Relaxed structures: CoCu

Films of CoCu with (10-10) faces were cut to different thicknesses. Each has the bulk's composition, and bare surfaces. The in-plane lattice was held at the bulk's, and all atoms relaxed.

The (10-10) surface of CoCu (P63/mmc), 4.3 Å film, spin-polarized, relaxed in PBE (Quantum ESPRESSO):
8
Lattice="2.4949 0 0 0 8.4735 0 0 0 16.6005" pbc="T T F"
Cu 0 2.118 7.165
Cu 0 6.355 7.169
Co 1.247 0 7.332
Co 1.247 4.237 7.332
Co 0 0 9.268
Co 0 4.237 9.268
Cu 1.247 2.118 9.432
Cu 1.247 6.355 9.435

The (10-10) surface of CoCu (P63/mmc), 6.5 Å film, spin-polarized, relaxed in PBE (Quantum ESPRESSO):
12
Lattice="2.4949 0 0 0 8.4735 0 0 0 18.7608" pbc="T T F"
Cu 0 2.118 6.653
Co 1.247 0.034 7.34
Co 1.247 4.203 7.34
Cu 0 6.355 7.678
Cu 1.247 2.118 8.844
Co 0 0 9.38
Co 0 4.237 9.38
Cu 1.247 6.355 9.917
Cu 0 2.118 11.083
Co 1.247 4.271 11.421
Co 1.247 8.439 11.421
Cu 0 6.355 12.108

The (10-10) surface of CoCu (P63/mmc), 8.6 Å film, spin-polarized, relaxed in PBE (Quantum ESPRESSO):
16
Lattice="2.4949 0 0 0 8.4735 0 0 0 20.921" pbc="T T F"
Cu 0 2.118 6.608
Co 1.247 0.027 7.342
Co 1.247 4.209 7.342
Cu 0 6.355 7.72
Cu 1.247 2.118 8.779
Co 0 4.244 9.393
Co 0 8.467 9.393
Cu 1.247 6.355 9.97
Cu 0 2.118 10.951
Co 1.247 0.007 11.528
Co 1.247 4.23 11.528
Cu 0 6.355 12.142
Cu 1.247 2.118 13.201
Co 0 4.264 13.579
Co 0 8.446 13.579
Cu 1.247 6.355 14.313
